Zr2PtAu (P4/mmm)

Zr2PtAu was modelled from Zr2PdAu (P4/mmm) by replacing Pd by Pt.

Structure relaxed by PBEsol in our DFT code. Relaxed separately: the machine-learned potential PET-MAD-S 1.6.

Computing times, on virtual CPUs of a shared AMD EPYC server
Method | k-points | One run
PBEsol (our DFT code) | 9×9×9 | 18 s on 1 CPU
r2SCAN (our DFT code) | 9×9×9 | 45 s on 1 CPU
MS-PBEl (VASP) | 9×9×9 | not given
HSE06 (our DFT code) | 7×7×7 | 48 s on 2 CPUs
PET-MAD-S 1.6 | n/a | under 1 s on 1 CPU
One run is the wall time to compute the 4-atom cell from scratch, at fixed geometry with those k-points, plus any analysis of its bands, orbitals and charges, which differs between methods.

A machine-learned potential finds that this structure, once disturbed, distorts and gains at least 52 meV per atom. PBEsol: This metal's phonons change too much with the k-mesh or smearing to give. The plasma energy is the unscreened one, from the bands' slopes on the Fermi surface, which was sampled on a fine grid of its own, and not on the k-mesh. It is not the plasmon's energy, which is shifted by transitions between bands. Among metals that have been measured, Drude fits to optical data mostly come within 10% of such values for simple and noble metals. They are up to about 40% lower for transition metals and their compounds, and lower still for strongly correlated ones. The mean over directions is a root mean square. Spin-orbit coupling can matter with Au and Pt: in tests on metals with 5d elements, it lowered the plasma energy by 5% typically and 17% at most. The product ρλ of resistivity and mean free path follows from the Fermi surface alone, which was sampled on a fine grid of its own, and not on the k-mesh. It assumes one mean free path λ for all electrons, and gives neither ρ nor λ by itself. The smaller it is, the less resistivity a thin film's or wire's surfaces add. As a guide to real films it is rough: among metals that have been measured, fits to resistivity against thickness match it for some, and are larger for most, at times tenfold. The mean over directions is a harmonic one. Spin-orbit coupling can matter with Au and Pt: in tests on W and Pt, it raised ρλ by 10 to 25%.

Property | Method and value
Formation energy (eV/atom) | PBEsol gives −0.715, PET-MAD-S 1.6 gives −0.740
Volume per atom (Å³) | PBEsol gives 18.30, PET-MAD-S 1.6 gives 19.22
Drude plasma energy (mean over directions), in eV | PBEsol gives 6.92
Resistivity times mean free path, ρλ (mean over directions), in 10⁻¹⁶ Ω m² | PBEsol gives 6.14

It has no band gap in PBEsol. It has none in HSE06 either. GAM in the program VASP has no result, as it relaxes the crystal to another structure. The force field EAM has no result, as it relaxes the crystal to another structure.

At 0 K, PBEsol finds almost no stiffness against one strain.

The crystal is tetragonal (P4/mmm). Its primitive cell in JSON:
{"lattice_angstrom": [[4.2898, 0.0, 0.0], [0.0, 4.2898, 0.0], [0.0, 0.0, 3.9772]], "species": ["Zr", "Zr", "Pt", "Au"], "fractional": [[0.0, 0.5, 0.5], [0.5, 0.0, 0.5], [0.0, 0.0, 0.0], [0.5, 0.5, 0.0]]}